Relaxed structures: GaAlN2

Biaxial strain was applied to GaAlN2 in the (0001) plane. Positive strain is tensile. The atoms and the rest of the lattice relaxed, so that the only stress is the imposed one.

GaAlN2 (P3m1), -0.5% biaxial strain in the (0001) plane, relaxed in PBE (Quantum ESPRESSO):
{"group": "P3m1", "cell": {"a": 3.157, "c": 5.159}, "sites": [["Al", "1a", 0, 0, 0.9987], ["Ga", "1c", "2/3", "1/3", 0.4965], ["N", "1a", 0, 0, 0.629], ["N", "1c", "2/3", "1/3", 0.1121]]}

GaAlN2 (P3m1), +0.5% biaxial strain in the (0001) plane, relaxed in PBE (Quantum ESPRESSO):
{"group": "P3m1", "cell": {"a": 3.189, "c": 5.134}, "sites": [["Al", "1a", 0, 0, 0.9998], ["Ga", "1c", "2/3", "1/3", 0.4979], ["N", "1a", 0, 0, 0.6277], ["N", "1c", "2/3", "1/3", 0.111]]}

GaAlN2 (P3m1), +1% biaxial strain in the (0001) plane, relaxed in PBE (Quantum ESPRESSO):
{"group": "P3m1", "cell": {"a": 3.205, "c": 5.122}, "sites": [["Al", "1a", 0, 0, 0.0003], ["Ga", "1c", "2/3", "1/3", 0.4986], ["N", "1a", 0, 0, 0.6271], ["N", "1c", "2/3", "1/3", 0.1104]]}

GaAlN2 (P3m1), +1% biaxial strain in the (0001) plane, other dimensions held, relaxed in PBE (Quantum ESPRESSO):
{"group": "P3m1", "cell": {"a": 3.205, "c": 5.146}, "sites": [["Al", "1a", 0, 0, 0.9999], ["Ga", "1c", "2/3", "1/3", 0.4982], ["N", "1a", 0, 0, 0.6275], ["N", "1c", "2/3", "1/3", 0.1108]]}
